Relaxed structures: TaIrS4

Biaxial strain was applied to TaIrS4 in the (001) plane. Positive strain is tensile. Indices refer to the conventional cell of the ordered crystal (Pmn21). The atoms and the rest of the lattice relaxed, so that the only stress is the imposed one.

TaIrS4 (Pmn21), -0.8% biaxial strain in the (001) plane, relaxed in PBE+D3(BJ) (VASP):
{"group": "Pmn2_1", "cell": {"a": 3.433, "b": 11.142, "c": 11.552}, "sites": [["Ir", "2a", 0, 0.5356, 0.9981], ["Ir", "2a", 0, 0.743, 0.4938], ["S", "2a", 0, 0.0557, 0.3847], ["S", "2a", 0, 0.1988, 0.8588], ["S", "2a", 0, 0.3516, 0.1022], ["S", "2a", 0, 0.4087, 0.634], ["S", "2a", 0, 0.5586, 0.3888], ["S", "2a", 0, 0.6889, 0.8526], ["S", "2a", 0, 0.8491, 0.1123], ["S", "2a", 0, 0.8935, 0.6423], ["Ta", "2a", 0, 0.0496, 0.0022], ["Ta", "2a", 0, 0.2563, 0.4932]]}

TaIrS4 (Pmn21), +0.8% biaxial strain in the (001) plane, relaxed in PBE+D3(BJ) (VASP):
{"group": "Pmn2_1", "cell": {"a": 3.489, "b": 11.322, "c": 11.417}, "sites": [["Ir", "2a", 0, 0.5349, 0.9976], ["Ir", "2a", 0, 0.7421, 0.494], ["S", "2a", 0, 0.0556, 0.3864], ["S", "2a", 0, 0.1992, 0.8595], ["S", "2a", 0, 0.3517, 0.101], ["S", "2a", 0, 0.4092, 0.6332], ["S", "2a", 0, 0.5586, 0.3896], ["S", "2a", 0, 0.6888, 0.8532], ["S", "2a", 0, 0.8488, 0.1112], ["S", "2a", 0, 0.8932, 0.6417], ["Ta", "2a", 0, 0.0502, 0.002], ["Ta", "2a", 0, 0.257, 0.4935]]}

TaIrS4 (Pmn21), +1.6% biaxial strain in the (001) plane, relaxed in PBE+D3(BJ) (VASP):
{"group": "Pmn2_1", "cell": {"a": 3.516, "b": 11.412, "c": 11.352}, "sites": [["Ir", "2a", 0, 0.535, 0.9974], ["Ir", "2a", 0, 0.7411, 0.4941], ["S", "2a", 0, 0.0548, 0.3872], ["S", "2a", 0, 0.1999, 0.86], ["S", "2a", 0, 0.3524, 0.1005], ["S", "2a", 0, 0.4088, 0.6327], ["S", "2a", 0, 0.5581, 0.3899], ["S", "2a", 0, 0.6892, 0.8534], ["S", "2a", 0, 0.8491, 0.1106], ["S", "2a", 0, 0.8924, 0.6415], ["Ta", "2a", 0, 0.051, 0.002], ["Ta", "2a", 0, 0.2567, 0.4936]]}

TaIrS4 (Pmn21), +1.6% biaxial strain in the (001) plane, other dimensions held, relaxed in PBE+D3(BJ) (VASP):
{"group": "Pmn2_1", "cell": {"a": 3.516, "b": 11.412, "c": 11.484}, "sites": [["Ir", "2a", 0, 0.5378, 0.9975], ["Ir", "2a", 0, 0.7383, 0.4945], ["S", "2a", 0, 0.0519, 0.3879], ["S", "2a", 0, 0.2027, 0.8616], ["S", "2a", 0, 0.3552, 0.0998], ["S", "2a", 0, 0.4057, 0.6312], ["S", "2a", 0, 0.5554, 0.3912], ["S", "2a", 0, 0.6918, 0.8547], ["S", "2a", 0, 0.8518, 0.1093], ["S", "2a", 0, 0.89, 0.6401], ["Ta", "2a", 0, 0.0538, 0.0019], ["Ta", "2a", 0, 0.2538, 0.4934]]}
